Relaxed structures: RuCo2Ni

Shear strain was applied to RuCo2Ni between [100] and [010]. The strain is the decrease of the right angle between them, in hundredths of a radian. Indices refer to the conventional cell of the ordered crystal (Cm). Only the atoms relaxed in the strained cells.

RuCo2Ni (Cm), +0.75% shear strain between [100] and [010], spin-polarized, relaxed in PBEsol (VASP):
4
Lattice="-4.1477 -1.2701 0.0018 -4.1383 1.239 0.0018 0.7597 0.0028 -4.2768" pbc="T T T"
Co -7.512 -0.03 -4.249
Co -1.523 -0.006 -3.213
Ni -3.771 -0.012 -2.173
Ru -6.01 -0.022 -1.049

RuCo2Ni (Cm), +1.5% shear strain between [100] and [010], spin-polarized, relaxed in PBEsol (VASP):
4
Lattice="-4.1524 -1.2856 0.0018 -4.1336 1.2234 0.0018 0.7597 0.0057 -4.2768" pbc="T T T"
Co -7.512 -0.06 -4.249
Co -1.523 -0.012 -3.213
Ni -3.771 -0.025 -2.173
Ru -6.01 -0.044 -1.049

RuCo2Ni (Cm), +2.25% shear strain between [100] and [010], spin-polarized, relaxed in PBEsol (VASP):
4
Lattice="-4.1571 -1.3012 0.0018 -4.1289 1.2079 0.0018 0.7597 0.0085 -4.2768" pbc="T T T"
Co -3.355 1.21 -4.251
Co -1.523 -0.018 -3.213
Ni -3.771 -0.037 -2.173
Ru -6.01 -0.066 -1.049
